GdAgO2 (P63/mmc)

GdAgO2 was derived from GdCuO2 (P63/mmc) by replacing Cu by Ag.

The geometry is from PBEsol (VASP, 520 eV cutoff) under symmetry constraints. Single-point runs followed with the hybrid HSE06 (VASP) and the hybrid r2SCANh (VASP). Values from the machine-learned potential SevenNet-l3i5 follow a separate relaxation.

Computing times, on virtual CPUs of a shared Intel Xeon server
Method | k-points | One run
PBEsol (VASP) | 7×7×2 | 10 min on 12 CPUs
r2SCANh (VASP) | 4×4×1 | 23 min on 12 CPUs
HSE06 (VASP) | 4×4×1 | 23 min on 12 CPUs
SevenNet-l3i5 | n/a | 1.2 s on 1 CPU
One run is the wall time to compute the 8-atom cell from scratch, at fixed geometry with those k-points, plus any analysis of its bands, orbitals and charges, which differs between methods.

PBEsol: Without U the 4f levels lie too near the Fermi level. HSE06: An open 4f shell can settle in one of several states. r2SCANh: An open 4f shell can settle in one of several states. r2SCANh is a global hybrid on r2SCAN. The spins were started parallel, and another order may lie lower.

The crystal is hexagonal (P63/mmc). Its primitive cell in POSCAR format:
GdAgO2
1.0
3.5644 0 0
-1.7822 3.0868 0
0 0 12.24
O Ag Gd
4 2 2
Direct
0.3333 0.6667 0.0844
0.6667 0.3333 0.9156
0.6667 0.3333 0.5844
0.3333 0.6667 0.4156
0.3333 0.6667 0.25
0.6667 0.3333 0.75
0 0 0
0 0 0.5

Gd has 6 O at 2.30 Å.

At 0 K, SevenNet-l3i5 finds no imaginary vibration in a supercell of 32 atoms.

Property | Method and value
Band gap (eV) | PBEsol gives 2.35, HSE06 gives 3.93, r2SCANh gives 3.68
Formation energy (eV/atom) | PBEsol gives −2.272, SevenNet-l3i5 gives −2.221
Spin moment per atom (μB) | PBEsol gives 1.75, HSE06 gives 1.75, r2SCANh gives 1.75
Volume per atom (Å³) | PBEsol gives 16.83, SevenNet-l3i5 gives 17.74
Bulk modulus (GPa) | SevenNet-l3i5 gives 103

In PBEsol the valence edge is mainly O p, Ag d and Gd f.